Crystal record: HMnCl3 (P-1)

The starting structure is a calculated one from the Alexandria database (agm005795693).

Method
r2SCAN+rVV10: meta-GGA DFT (our DFT code), gave the structure
HSE06: hybrid DFT (our DFT code), at the r2SCAN+rVV10 geometry
rVV10: plane-wave DFT (our DFT code), relaxed for itself

Computing times, on virtual CPUs of a shared AMD EPYC server
Method | k-points | One run
r2SCAN+rVV10 (our DFT code) | 7×4×3 | 60 s on 2 CPUs
r2SCAN+rVV10 (VASP) | 7×4×3 | not given
rVV10 (our DFT code) | 7×4×3 | 77 s on 1 CPU
r2SCAN (our DFT code) | 7×4×3 | 64 s on 1 CPU
HISS (our DFT code) | 4×2×2 | 86 s on 1 CPU
HSE06 (our DFT code) | 4×2×2 | 72 s on 1 CPU
PBEsol+DMFT (w2dynamics) | 10×6×4 | not given
One run is the wall time to compute the 10-atom cell from scratch, at fixed geometry with those k-points, plus any analysis of its bands, orbitals and charges, which differs between methods. DMFT's k-points and times are for primitive cells, which can have fewer atoms, and one run covers its bands and all the iterations of its loop.

The formation energy's elemental references include antiferromagnetic fcc Mn. Bulk HMnCl3 was computed with parallel spins. At its relaxed geometry under rVV10, the lower of two antiparallel starts ends about 15 meV per magnetic atom lower, so the moment, gap and stability given are not the ground state's.

Structure
The crystal is triclinic (P-1). Its primitive cell in JSON:
{"lattice_angstrom": [[3.6356, 0.2217, -0.0207], [1.1979, 6.9437, -0.3202], [0.2251, 3.0955, 8.062]], "species": ["H", "H", "Cl", "Cl", "Cl", "Cl", "Cl", "Cl", "Mn", "Mn"], "fractional": [[0.2972, 0.3532, 0.9192], [0.7028, 0.6468, 0.0808], [0.1365, 0.214, 0.0206], [0.8635, 0.786, 0.9794], [0.2, 0.0808, 0.641], [0.8, 0.9192, 0.359], [0.4318, 0.5578, 0.7045], [0.5682, 0.4422, 0.2955], [0.1812, 0.1899, 0.3337], [0.8188, 0.8101, 0.6663]]}

Properties
Property | r2SCAN+rVV10 | HSE06 | rVV10
Band gap (eV) | 2.83 | 4.54 | 1.60
Formation energy (eV/atom) | −1.239 | n/a | −0.957
Spin moment per atom (μB) | 1.00 | 1.00 | 1.00
Volume per atom (Å³) | 20.49 | n/a | 20.68

In r2SCAN+rVV10 the valence edge is mainly Cl p and Mn d; the conduction edge is mainly Mn d. Dynamical mean-field theory (PBEsol+DMFT in w2dynamics; U = 6.8 eV and J = 0.76 eV on Mn d; a static U of 4 eV on Cl p) describes the paramagnet at 600 K. Such results depend on U and J, and a gap is typically 0.6 eV off. The paramagnet is an insulator, whose states are 43% Mn d just below the gap and 85% just above. It has a gap of about 5.4 eV and unscreened d moments of up to 4.9 μB.

Stability
At 0 K, rVV10 finds no imaginary vibration at the zone centre.